Relaxed structures: NbCo2

In NbCo2, every Nb atom was replaced by Mn, Mo, Ta or W. Each began in the structure of NbCo2, and the atoms and the lattice relaxed within its symmetry.

MnCo2 (Fd-3m), spin-polarized, relaxed in LDA (VASP):
{"group": "Fd-3m", "origin": 2, "cell": {"a": 6.409}, "sites": [["Co", "16c", 0, 0, 0], ["Mn", "8b", 0.125, 0.125, 0.625]]}

MoCo2 (Fd-3m), spin-polarized, relaxed in LDA (VASP) (doubtful):
{"group": "Fd-3m", "origin": 2, "cell": {"a": 6.476}, "sites": [["Co", "16c", 0, 0, 0], ["Mo", "8b", 0.125, 0.125, 0.625]]}

WCo2 (Fd-3m), spin-polarized, unstable to distortion according to a learned potential, relaxed in PBEsol (our DFT code):
{"group": "Fd-3m", "origin": 2, "cell": {"a": 6.534}, "sites": [["Co", "16c", 0, 0, 0], ["W", "8b", 0.125, 0.125, 0.625]]}

WCo2 (Fd-3m), spin-polarized, unstable to distortion according to a learned potential, relaxed in LDA (VASP) (doubtful):
{"group": "Fd-3m", "origin": 2, "cell": {"a": 6.48}, "sites": [["Co", "16c", 0, 0, 0], ["W", "8b", 0.125, 0.125, 0.625]]}

MoCo2 (Fd-3m), held on the lattice of NbCo2, spin-polarized, relaxed in PBEsol (our DFT code):
{"group": "Fd-3m", "origin": 2, "cell": {"a": 6.645}, "sites": [["Co", "16c", 0, 0, 0], ["Mo", "8b", 0.125, 0.125, 0.625]]}

MoCo2 (Fd-3m), held on the lattice of NbCo2, spin-polarized, relaxed in LDA (VASP) (doubtful):
{"group": "Fd-3m", "origin": 2, "cell": {"a": 6.604}, "sites": [["Co", "16c", 0, 0, 0], ["Mo", "8b", 0.125, 0.125, 0.625]]}
